Relaxed structures: MgSc2Ga2

Films of MgSc2Ga2 with (100) faces were cut to different thicknesses. Each has the bulk's composition, and bare surfaces. The in-plane lattice was held at the bulk's, and all atoms relaxed.

MgSc2Ga2 (P4/mbm), relaxed in PBEsol (VASP):
{"group": "P4/mbm", "cell": {"a": 7.214, "c": 3.726}, "sites": [["Ga", "4g", 0.1233, 0.3767, 0], ["Mg", "2a", 0, 0, 0], ["Sc", "4h", 0.1751, 0.6751, 0.5]]}

The (100) surface of MgSc2Ga2 (P4/mbm), 3.6 Å film, relaxed in PBEsol (VASP):
5
Lattice="7.2138 0 0 0 3.7256 0 0 0 15.5357" pbc="T T F"
Ga 2.591 0 6.749
Sc 4.715 1.863 6.743
Mg 0 0 7.768
Ga 4.623 0 8.787
Sc 2.499 1.863 8.792

The (100) surface of MgSc2Ga2 (P4/mbm), 7.2 Å film, relaxed in PBEsol (VASP):
10
Lattice="7.2138 0 0 0 3.7256 0 0 0 19.1605" pbc="T T F"
Sc 4.733 1.863 6.615
Ga 2.7 0 6.712
Mg 0.049 0 7.766
Ga 4.574 0 8.674
Sc 2.371 1.863 8.949
Sc 5.978 1.863 10.212
Ga 0.967 0 10.486
Mg 3.656 0 11.395
Ga 6.307 0 12.448
Sc 1.126 1.863 12.545

The (100) surface of MgSc2Ga2 (P4/mbm), 10.9 Å film, relaxed in PBEsol (VASP):
15
Lattice="7.2138 0 0 0 3.7256 0 0 0 22.7852" pbc="T T F"
Sc 4.672 1.863 6.622
Ga 2.646 0 6.765
Mg 7.208 0 7.767
Ga 4.498 0 8.681
Sc 2.317 1.863 8.997
Sc 5.945 1.863 10.143
Ga 0.886 0 10.484
Mg 3.607 0 11.393
Ga 6.328 0 12.301
Sc 1.268 1.863 12.642
Sc 4.897 1.863 13.788
Ga 2.716 0 14.104
Mg 0.005 0 15.018
Ga 4.567 0 16.02
Sc 2.542 1.863 16.163

The (100) surface of MgSc2Ga2 (P4/mbm), 14.5 Å film, relaxed in PBEsol (VASP):
20
Lattice="7.2138 0 0 0 3.7256 0 0 0 26.4099" pbc="T T F"
Sc 4.709 1.863 6.65
Ga 2.682 0 6.776
Mg 0.033 0 7.782
Ga 4.521 0 8.7
Sc 2.347 1.863 9.003
Sc 5.983 1.863 10.135
Ga 0.915 0 10.506
Mg 3.631 0 11.399
Ga 6.348 0 12.302
Sc 1.291 1.863 12.656
Sc 4.898 1.863 13.754
Ga 2.741 0 14.107
Mg 0.024 0 15.011
Ga 4.522 0 15.904
Sc 2.376 1.863 16.275
Sc 5.954 1.863 17.407
Ga 0.914 0 17.71
Mg 3.64 0 18.628
Ga 6.289 0 19.634
Sc 1.102 1.863 19.76
